Computed properties of TaCr5N6 (Cm)

TaCr5N6 was built from TaW5N6 (Cm; itself made from WN by substitution) by replacing W by Cr.

Method
PBE: plane-wave DFT, gave the structure
PET-OMat-S: machine-learned potential, relaxed for itself

Computing times, on virtual CPUs of a shared Intel Xeon (Granite Rapids) server
Method | k-points | One run
PBE | 12×12×3 | 81 s on 16 CPUs
PET-OMat-S | n/a | under 1 s on 1 CPU
One run is the wall time to compute the 12-atom cell from scratch, at fixed geometry with those k-points, plus any analysis of its bands, orbitals and charges, which differs between methods.

Bulk TaCr5N6 was computed with parallel spins. At its relaxed geometry under PBE, the lower of two antiparallel starts ends within 15 meV per magnetic atom, so the true order is left open.

Properties
Property | PBE | PET-OMat-S
Formation energy (eV/atom) | −0.554 | −0.651
Spin moment per atom (μB) | 0.12 | n/a
Volume per atom (Å³) | 8.64 | 8.63
Bulk modulus (GPa) | n/a | 336

It has no band gap in PBE, and the states at the Fermi level are mainly Cr d. r2SCAN in a DFT program has no result, as its electronic state failed the program's own checks.

Stability
At 0 K, PET-OMat-S finds no imaginary vibration in a supercell of 48 atoms.

Structure
data_TaCr5N6
_symmetry_space_group_name_H-M 'Cm'
_symmetry_Int_Tables_number 8
_cell_length_a 7.08
_cell_length_b 2.744
_cell_length_c 10.936
_cell_angle_alpha 90
_cell_angle_beta 102.51
_cell_angle_gamma 90
loop_
_atom_site_label
_atom_site_fract_x
_atom_site_fract_y
_atom_site_fract_z
N1 0.5553 0 0.9422
N2 0.2236 0 0.7819
N3 0.8929 0 0.6221
N4 0.5639 0 0.4601
N5 0.2166 0 0.2673
N6 0.885 0 0.1015
Ta1 0.8316 0 0.4176
Cr1 0.164 0 0.0747
Cr2 0.833 0 0.9151
Cr3 0.5023 0 0.7558
Cr4 0.1707 0 0.5964
Cr5 0.4943 0 0.2319